Relaxed structures: AsPS3

One point defect at a time was put into AsPS3: P vacancy; P-on-S antisite (site 2 of 3); S vacancy (site 3 of 3). The perfect cell has 40 atoms. Its lattice was held, and the atoms relaxed.

A neutral P vacancy in AsPS3 (P21/c), 40-atom cell, spin-polarized, relaxed in PBE+D3(BJ):
39
Lattice="8.2795 0 0.0715 0 -9.3975 0 -0.1854 0 -11.153" pbc="T T T"
S 2.01 -8.156 -9.955
S 6.162 -8.197 -10.021
S -0.152 -5.525 -9.591
S 3.729 -1.886 -9.634
S 7.85 -1.86 -9.623
S 4.012 -5.506 -9.439
P 3.434 -7.355 -8.557
P 7.54 -7.373 -8.644
P 2.562 -2.81 -8.066
P 6.663 -2.76 -8.061
S 1.946 -0.931 -7.208
S 6.05 -0.898 -7.181
S 2.251 -6.521 -6.952
S 6.362 -6.544 -7.022
S 3.918 -3.569 -6.6
S 8.028 -3.525 -6.613
As 3.479 -7.934 -5.587
As 7.67 -7.722 -5.556
As 4.579 -1.653 -5.553
As 0.42 -1.638 -5.601
S 0.088 -5.85 -4.523
S 4.755 -6.625 -4.164
S 1.732 -2.804 -4.091
S 1.954 -8.557 -3.963
S 6.025 -8.237 -3.961
S 5.895 -2.813 -4.048
P 1.474 -6.639 -3.114
P 0.563 -1.894 -2.521
P 4.684 -1.919 -2.5
S 4.066 -3.788 -1.633
S 8.232 -3.76 -1.583
S 0.283 -7.422 -1.499
S 4.022 -7.61 -1.126
S 1.928 -1.137 -1.068
S 6.033 -1.14 -1.052
As 5.504 -6.399 -0.039
As 1.625 -6.276 -0.004
As 2.595 -3.043 -0.001
As 6.723 -3.034 0.025

A neutral P-on-S antisite (site 2 of 3) in AsPS3 (P21/c), 40-atom cell, spin-polarized, relaxed in PBE+D3(BJ):
40
Lattice="8.2795 0 0.0715 0 -9.3975 0 -0.1854 0 -11.153" pbc="T T T"
As 1.359 -6.323 -11.126
S 2.033 -8.204 -10.03
S 6.163 -8.204 -10.029
S 3.736 -1.849 -9.648
S 7.872 -1.844 -9.613
S -0.15 -5.571 -9.529
S 4.003 -5.569 -9.467
P 3.404 -7.438 -8.588
P 7.525 -7.439 -8.582
P 2.556 -2.742 -8.077
P 6.696 -2.738 -8.045
S 1.956 -0.883 -7.184
S 6.083 -0.88 -7.15
S 2.216 -6.562 -7.025
S 6.331 -6.595 -7.007
S 3.916 -3.526 -6.639
S 8.055 -3.519 -6.606
As 0.453 -1.638 -5.582
As 7.598 -7.828 -5.506
As 3.545 -7.718 -5.512
As 4.601 -1.644 -5.533
S -0.004 -5.922 -4.486
S 4.264 -5.841 -4.425
S 5.9 -2.861 -4.051
S 1.753 -2.838 -4.088
P 6.051 -8.679 -3.912
S 2.067 -8.475 -3.9
P 1.39 -6.615 -3.055
P 5.502 -6.792 -2.996
P 0.568 -1.94 -2.524
P 4.726 -1.927 -2.499
S 4.11 -3.786 -1.602
S 8.234 -3.797 -1.563
S 0.243 -7.523 -1.47
S 4.288 -7.525 -1.392
S 1.93 -1.162 -1.084
S 6.087 -1.151 -1.054
As 5.649 -6.32 0.049
As 2.615 -3.043 0.006
As 6.743 -3.038 0.047

A neutral S vacancy (site 3 of 3) in AsPS3 (P21/c), 40-atom cell, relaxed in PBE+D3(BJ):
39
Lattice="8.2795 0 0.0715 0 -9.3975 0 -0.1854 0 -11.153" pbc="T T T"
As 1.483 -6.281 -10.907
S 6.131 -8.241 -9.976
S 7.873 -1.88 -9.594
S 3.749 -1.84 -9.64
S 4.084 -5.561 -9.479
S 8.082 -5.582 -9.441
P 2.923 -7.313 -9.043
P 7.522 -7.468 -8.559
P 2.547 -2.734 -8.094
P 6.706 -2.792 -8.024
S 2.095 -6.546 -7.202
S 1.915 -0.877 -7.213
S 6.094 -0.927 -7.151
S 6.346 -6.625 -6.955
S 3.886 -3.525 -6.64
S 8.078 -3.546 -6.573
As 3.458 -7.773 -5.683
As 0.449 -1.64 -5.573
As 4.587 -1.652 -5.544
As 7.669 -7.769 -5.426
S 4.138 -5.902 -4.53
S 0.056 -5.916 -4.34
S 1.781 -2.788 -4.063
S 2.061 -8.524 -3.968
S 5.89 -2.842 -4.048
S 6.102 -8.532 -3.893
P 1.512 -6.687 -2.961
P 5.456 -6.674 -3.041
P 0.616 -1.871 -2.486
P 4.706 -1.946 -2.48
S 0.027 -3.752 -1.621
S 4.099 -3.81 -1.604
S 4.313 -7.547 -1.415
S 0.444 -7.588 -1.306
S 6.073 -1.176 -1.037
S 1.982 -1.123 -1.023
As 5.706 -6.37 0.032
As 6.769 -3.058 0.04
As 2.625 -3.048 0.023
